InAl2Ga3Se5S (Cm)

InAl2Ga3Se5S was derived from InGa5Se5S (Cm; itself made from GaSe by substitution) by replacing 40% of the Ga by Al in an ordered pattern.

The geometry is from r2SCAN+D3(BJ) (VASP, 450 eV cutoff) under symmetry constraints. Single-point runs followed with the hybrid HSE06+D3(BJ) (VASP).

Computing times, on virtual CPUs of a shared Intel Xeon server
Method | k-points | One run
r2SCAN+D3(BJ) (VASP) | 7×7×7 | 5 min on 16 CPUs
mBJ (VASP) | 7×7×7 | 11 min on 6 CPUs
r2SCAN-L (VASP) | 7×7×7 | 7.9 min on 6 CPUs
HSE06+D3(BJ) (VASP) | 4×4×4 | 38 min on 16 CPUs
One run is the wall time to compute the 12-atom cell from scratch, at fixed geometry with those k-points, plus any analysis of its bands, orbitals and charges, which differs between methods.

The formation energy's elemental references include the S8 molecule.

data_InAl2Ga3Se5S
_symmetry_space_group_name_H-M 'Cm'
_symmetry_Int_Tables_number 8
_cell_length_a 16.348
_cell_length_b 3.766
_cell_length_c 11.905
_cell_angle_alpha 90
_cell_angle_beta 125.44
_cell_angle_gamma 90
loop_
_atom_site_label
_atom_site_fract_x
_atom_site_fract_y
_atom_site_fract_z
S1 0.9046 0 0.5125
Ga1 0.9383 0 0.0128
Ga2 0.739 0 0.3245
Ga3 0.6012 0 0.3507
Al1 0.2502 0 0.6879
Al2 0.0776 0 0.9836
Se1 0.983 0 0.2514
Se2 0.2443 0 0.1954
Se3 0.6362 0 0.5847
Se4 0.3163 0 0.9281
Se5 0.583 0 0.8605
In1 0.3903 0 0.6419

At 0 K, the machine-learned potential PET-OMAD-S+D3(BJ) finds no imaginary vibration in a supercell of 24 atoms. Its r2SCAN+D3(BJ) energy of mixing from InGa5Se5S and InAl5Se5S in the Cm structure is −10 meV/atom.

Band gap (eV): r2SCAN+D3(BJ) gives 1.57, HSE06+D3(BJ) gives 1.94
Formation energy (eV/atom): r2SCAN+D3(BJ) gives −0.750
Volume per atom (Å³): r2SCAN+D3(BJ) gives 24.88

In r2SCAN+D3(BJ) the gap is indirect; the valence edge is mainly Se p. Rev-vdW-DF2 in the program VASP disagrees on the band gap, giving 1.05 eV. LDA in the program GPAW disagrees on the band gap, giving 1.07 eV.